Relaxed structures: ZnAl2O4

Hydrostatic pressure was applied to ZnAl2O4. The atoms and the lattice relaxed at each pressure.

ZnAl2O4 (Fd-3m), at 3 GPa, relaxed in PBEsol (Quantum ESPRESSO):
{"group": "Fd-3m", "origin": 2, "cell": {"a": 8.06}, "sites": [["Al", "16d", 0, 0, 0.5], ["O", "32e", 0.0138, 0.0138, 0.7362], ["Zn", "8a", 0.125, 0.125, 0.125]]}

ZnAl2O4 (Fd-3m), at 6 GPa, relaxed in PBEsol (Quantum ESPRESSO):
{"group": "Fd-3m", "origin": 2, "cell": {"a": 8.024}, "sites": [["Al", "16d", 0, 0, 0.5], ["O", "32e", 0.0137, 0.0137, 0.7363], ["Zn", "8a", 0.125, 0.125, 0.125]]}

ZnAl2O4 (Fd-3m), at 12 GPa, relaxed in PBEsol (Quantum ESPRESSO):
{"group": "Fd-3m", "origin": 2, "cell": {"a": 7.957}, "sites": [["Al", "16d", 0, 0, 0.5], ["O", "32e", 0.0135, 0.0135, 0.7365], ["Zn", "8a", 0.125, 0.125, 0.125]]}
